Crystal record: MgLuPdAg (F-43m)

MgLuPdAg was built from MgLaPdAg (R3m) by replacing La by Lu.

Method
The geometry is from r2SCAN (our DFT code, 500 eV cutoff) under symmetry constraints. Values from PBEsol (our DFT code) follow a separate relaxation.

Computing times, on virtual CPUs of a shared AMD EPYC server
Method | k-points | One run
r2SCAN (our DFT code) | 10×10×10 | 65 s on 1 CPU
PBEsol (our DFT code) | 10×10×10 | 41 s on 1 CPU
TM (VASP) | 10×10×10 | not given
r2SCAN+D3(BJ) (our DFT code) | 10×10×10 | 37 s on 1 CPU
HSE06 (our DFT code) | 8×8×8 | 77 s on 4 CPUs
One run is the wall time to compute the 4-atom cell from scratch, at fixed geometry with those k-points, plus any analysis of its bands, orbitals and charges, which differs between methods.

The cell's proportions changed by 25% as it relaxed. The plasma energy is the unscreened one, from the bands' slopes on the Fermi surface, which was sampled on a fine grid of its own, and not on the k-mesh. It is not the plasmon's energy, which is shifted by transitions between bands. Among metals that have been measured, Drude fits to optical data mostly come within 10% of such values for simple and noble metals. They are up to about 40% lower for transition metals and their compounds, and lower still for strongly correlated ones. The resistivity is only the part that phonons cause in a perfect, ordered crystal, by the Boltzmann equation with harmonic phonons and no thermal expansion. In tests, half of 74 compounds measured 1.1 to 2 times r2SCAN's value, or 1.2 to 2.1 times PBEsol's, in part from their defects. A quarter measured more, carbides often several times as much, and a few about a third less than was computed.

Structure
{"space_group": "F-43m (No. 216)", "abc_angstrom": [6.738, 6.738, 6.738], "angles": [90, 90, 90], "sites": [["Mg", "4a", 0, 0, 0], ["Pd", "4d", 0.25, 0.25, 0.75], ["Ag", "4c", 0.25, 0.25, 0.25], ["Lu", "4b", 0, 0, 0.5]]}

Properties
Property | r2SCAN | PBEsol
Formation energy (eV/atom) | −0.541 | −0.532
Volume per atom (Å³) | 19.12 | 18.70
Resistivity from phonons at 300 K (mean over directions), in μΩ cm | 13.1 | 13.8
Drude plasma energy (mean over directions), in eV | 6.70 | 6.63

It has no band gap in r2SCAN. It has none in HSE06 either.

Stability
At 0 K, r2SCAN finds no imaginary vibration in a supercell of 108 atoms.